Relaxed structures: HfV2N

In HfV2N, every V atom was replaced by Cr, Nb, Ta or W. Each began in the structure of HfV2N, and the atoms and the lattice relaxed within its symmetry.

HfCr2N (P4/nmm), relaxed in PBEsol (our DFT code):
{"group": "P4/nmm", "origin": 2, "cell": {"a": 3.044, "c": 10.035}, "sites": [["Cr", "2c", 0.25, 0.25, 0.3107], ["Cr", "2c", 0.25, 0.25, 0.575], ["Hf", "2c", 0.25, 0.25, 0.8763], ["N", "2c", 0.25, 0.25, 0.1046]]}

HfCr2N (P4/nmm), relaxed in OFR2 (VASP):
{"group": "P4/nmm", "origin": 2, "cell": {"a": 3.036, "c": 10.076}, "sites": [["Cr", "2c", 0.25, 0.25, 0.3121], ["Cr", "2c", 0.25, 0.25, 0.5748], ["Hf", "2c", 0.25, 0.25, 0.8744], ["N", "2c", 0.25, 0.25, 0.1031]]}

HfCr2N (P4/nmm), relaxed in HSE06 (our DFT code):
{"group": "P4/nmm", "origin": 2, "cell": {"a": 3.035, "c": 10.172}, "sites": [["Cr", "2c", 0.25, 0.25, 0.3117], ["Cr", "2c", 0.25, 0.25, 0.5764], ["Hf", "2c", 0.25, 0.25, 0.8737], ["N", "2c", 0.25, 0.25, 0.1029]]}

HfNb2N (P4/nmm), relaxed in HSE06 (our DFT code):
{"group": "P4/nmm", "origin": 2, "cell": {"a": 3.282, "c": 11.148}, "sites": [["Hf", "2c", 0.25, 0.25, 0.9011], ["N", "2c", 0.25, 0.25, 0.0957], ["Nb", "2c", 0.25, 0.25, 0.2871], ["Nb", "2c", 0.25, 0.25, 0.5748]]}

HfTa2N (P4/nmm), relaxed in OFR2 (VASP):
{"group": "P4/nmm", "origin": 2, "cell": {"a": 3.265, "c": 11.17}, "sites": [["Hf", "2c", 0.25, 0.25, 0.9013], ["N", "2c", 0.25, 0.25, 0.0951], ["Ta", "2c", 0.25, 0.25, 0.2855], ["Ta", "2c", 0.25, 0.25, 0.5738]]}

HfTa2N (P4/nmm), relaxed in HSE06 (our DFT code):
{"group": "P4/nmm", "origin": 2, "cell": {"a": 3.295, "c": 11.15}, "sites": [["Hf", "2c", 0.25, 0.25, 0.9019], ["N", "2c", 0.25, 0.25, 0.0973], ["Ta", "2c", 0.25, 0.25, 0.286], ["Ta", "2c", 0.25, 0.25, 0.5741]]}

HfTa2N (P4/nmm), relaxed in vdW-DF-cx (SIESTA):
{"group": "P4/nmm", "origin": 2, "cell": {"a": 3.273, "c": 11.177}, "sites": [["Hf", "2c", 0.25, 0.25, 0.901], ["N", "2c", 0.25, 0.25, 0.096], ["Ta", "2c", 0.25, 0.25, 0.2861], ["Ta", "2c", 0.25, 0.25, 0.5737]]}

HfW2N (P4/nmm), relaxed in OFR2 (VASP):
{"group": "P4/nmm", "origin": 2, "cell": {"a": 3.167, "c": 10.938}, "sites": [["Hf", "2c", 0.25, 0.25, 0.8861], ["N", "2c", 0.25, 0.25, 0.0914], ["W", "2c", 0.25, 0.25, 0.2923], ["W", "2c", 0.25, 0.25, 0.5762]]}

HfCr2N (P4/nmm), held on the lattice of HfV2N, relaxed in r2SCAN (our DFT code):
{"group": "P4/nmm", "origin": 2, "cell": {"a": 3.172, "c": 10.129}, "sites": [["Cr", "2c", 0.25, 0.25, 0.3111], ["Cr", "2c", 0.25, 0.25, 0.5755], ["Hf", "2c", 0.25, 0.25, 0.8764], ["N", "2c", 0.25, 0.25, 0.1043]]}

HfCr2N (P4/nmm), held on the lattice of HfV2N, relaxed in PBEsol (our DFT code):
{"group": "P4/nmm", "origin": 2, "cell": {"a": 3.148, "c": 10.092}, "sites": [["Cr", "2c", 0.25, 0.25, 0.3107], ["Cr", "2c", 0.25, 0.25, 0.5758], ["Hf", "2c", 0.25, 0.25, 0.878], ["N", "2c", 0.25, 0.25, 0.1057]]}

HfCr2N (P4/nmm), held on the lattice of HfV2N, relaxed in OFR2 (VASP):
{"group": "P4/nmm", "origin": 2, "cell": {"a": 3.156, "c": 10.099}, "sites": [["Cr", "2c", 0.25, 0.25, 0.3122], ["Cr", "2c", 0.25, 0.25, 0.5758], ["Hf", "2c", 0.25, 0.25, 0.8769], ["N", "2c", 0.25, 0.25, 0.1045]]}

HfCr2N (P4/nmm), held on the lattice of HfV2N, relaxed in HSE06 (our DFT code):
{"group": "P4/nmm", "origin": 2, "cell": {"a": 3.177, "c": 10.011}, "sites": [["Cr", "2c", 0.25, 0.25, 0.3116], ["Cr", "2c", 0.25, 0.25, 0.5758], ["Hf", "2c", 0.25, 0.25, 0.8759], ["N", "2c", 0.25, 0.25, 0.1039]]}
